Relaxed structures: Rb3TaO8

In Rb3TaO8, a fraction x of the Rb atoms was replaced by Cs. Every composition used one cell of 12 atoms with 3 of these sites, and the atoms and the lattice relaxed.

Cs3TaO8 (I-42m), relaxed in LDA:
{"group": "I-42m", "cell": {"a": 7.243, "c": 7.927}, "sites": [["Cs", "2b", 0, 0, 0.5], ["Cs", "4d", 0, 0.5, 0.25], ["O", "8i", 0.1321, 0.1321, 0.8159], ["O", "8i", 0.199, 0.199, 0.98], ["Ta", "2a", 0, 0, 0]]}
